Relaxed structures: K2CaCdSb2

In K2CaCdSb2, every Sb atom was replaced by P or Bi. Each began in the structure of K2CaCdSb2, and the atoms and the lattice relaxed within its symmetry.

K2CaCdSb2 (P-4m2), relaxed in PBEsol (VASP):
{"group": "P-4m2", "cell": {"a": 4.924, "c": 8.323}, "sites": [["Ca", "1a", 0, 0, 0], ["Cd", "1b", 0.5, 0.5, 0], ["K", "2g", 0, 0.5, 0.3533], ["Sb", "2g", 0, 0.5, 0.7871]]}

K2CaCdSb2 (P-4m2), relaxed in SCAN+rVV10 (VASP):
{"group": "P-4m2", "cell": {"a": 4.941, "c": 8.349}, "sites": [["Ca", "1a", 0, 0, 0], ["Cd", "1b", 0.5, 0.5, 0], ["K", "2g", 0, 0.5, 0.3533], ["Sb", "2g", 0, 0.5, 0.7867]]}

K2CaCdSb2 (P-4m2), relaxed in LDA (SIESTA):
{"group": "P-4m2", "cell": {"a": 4.839, "c": 8.167}, "sites": [["Ca", "1a", 0, 0, 0], ["Cd", "1b", 0.5, 0.5, 0], ["K", "2g", 0, 0.5, 0.352], ["Sb", "2g", 0, 0.5, 0.7829]]}

K2CaCdP2 (P-4m2), relaxed in PBEsol (VASP):
{"group": "P-4m2", "cell": {"a": 4.611, "c": 7.617}, "sites": [["Ca", "1a", 0, 0, 0], ["Cd", "1b", 0.5, 0.5, 0], ["K", "2g", 0, 0.5, 0.3622], ["P", "2g", 0, 0.5, 0.7986]]}

K2CaCdP2 (P-4m2), relaxed in SCAN+rVV10 (VASP):
{"group": "P-4m2", "cell": {"a": 4.627, "c": 7.63}, "sites": [["Ca", "1a", 0, 0, 0], ["Cd", "1b", 0.5, 0.5, 0], ["K", "2g", 0, 0.5, 0.3618], ["P", "2g", 0, 0.5, 0.7963]]}

K2CaCdP2 (P-4m2), relaxed in LDA (SIESTA):
{"group": "P-4m2", "cell": {"a": 4.543, "c": 7.487}, "sites": [["Ca", "1a", 0, 0, 0], ["Cd", "1b", 0.5, 0.5, 0], ["K", "2g", 0, 0.5, 0.3608], ["P", "2g", 0, 0.5, 0.7947]]}

K2CaCdBi2 (P-4m2), relaxed in PBEsol (VASP):
{"group": "P-4m2", "cell": {"a": 4.998, "c": 8.485}, "sites": [["Bi", "2g", 0, 0.5, 0.7831], ["Ca", "1a", 0, 0, 0], ["Cd", "1b", 0.5, 0.5, 0], ["K", "2g", 0, 0.5, 0.3504]]}

K2CaCdBi2 (P-4m2), relaxed in SCAN+rVV10 (VASP):
{"group": "P-4m2", "cell": {"a": 5.006, "c": 8.462}, "sites": [["Bi", "2g", 0, 0.5, 0.7832], ["Ca", "1a", 0, 0, 0], ["Cd", "1b", 0.5, 0.5, 0], ["K", "2g", 0, 0.5, 0.3513]]}

K2CaCdBi2 (P-4m2), relaxed in LDA (SIESTA):
{"group": "P-4m2", "cell": {"a": 4.91, "c": 8.317}, "sites": [["Bi", "2g", 0, 0.5, 0.7786], ["Ca", "1a", 0, 0, 0], ["Cd", "1b", 0.5, 0.5, 0], ["K", "2g", 0, 0.5, 0.3488]]}

K2CaCdBi2 (P-4m2), held on the lattice of K2CaCdSb2, relaxed in r2SCAN (VASP):
{"group": "P-4m2", "cell": {"a": 4.99, "c": 8.395}, "sites": [["Bi", "2g", 0, 0.5, 0.7796], ["Ca", "1a", 0, 0, 0], ["Cd", "1b", 0.5, 0.5, 0], ["K", "2g", 0, 0.5, 0.3521]]}

K2CaCdBi2 (P-4m2), held on the lattice of K2CaCdSb2, relaxed in PBEsol (VASP):
{"group": "P-4m2", "cell": {"a": 4.924, "c": 8.323}, "sites": [["Bi", "2g", 0, 0.5, 0.7786], ["Ca", "1a", 0, 0, 0], ["Cd", "1b", 0.5, 0.5, 0], ["K", "2g", 0, 0.5, 0.3515]]}

K2CaCdBi2 (P-4m2), held on the lattice of K2CaCdSb2, relaxed in SCAN+rVV10 (VASP):
{"group": "P-4m2", "cell": {"a": 4.941, "c": 8.349}, "sites": [["Bi", "2g", 0, 0.5, 0.7795], ["Ca", "1a", 0, 0, 0], ["Cd", "1b", 0.5, 0.5, 0], ["K", "2g", 0, 0.5, 0.352]]}

K2CaCdBi2 (P-4m2), held on the lattice of K2CaCdSb2, relaxed in LDA (SIESTA):
{"group": "P-4m2", "cell": {"a": 4.839, "c": 8.167}, "sites": [["Bi", "2g", 0, 0.5, 0.7741], ["Ca", "1a", 0, 0, 0], ["Cd", "1b", 0.5, 0.5, 0], ["K", "2g", 0, 0.5, 0.3497]]}
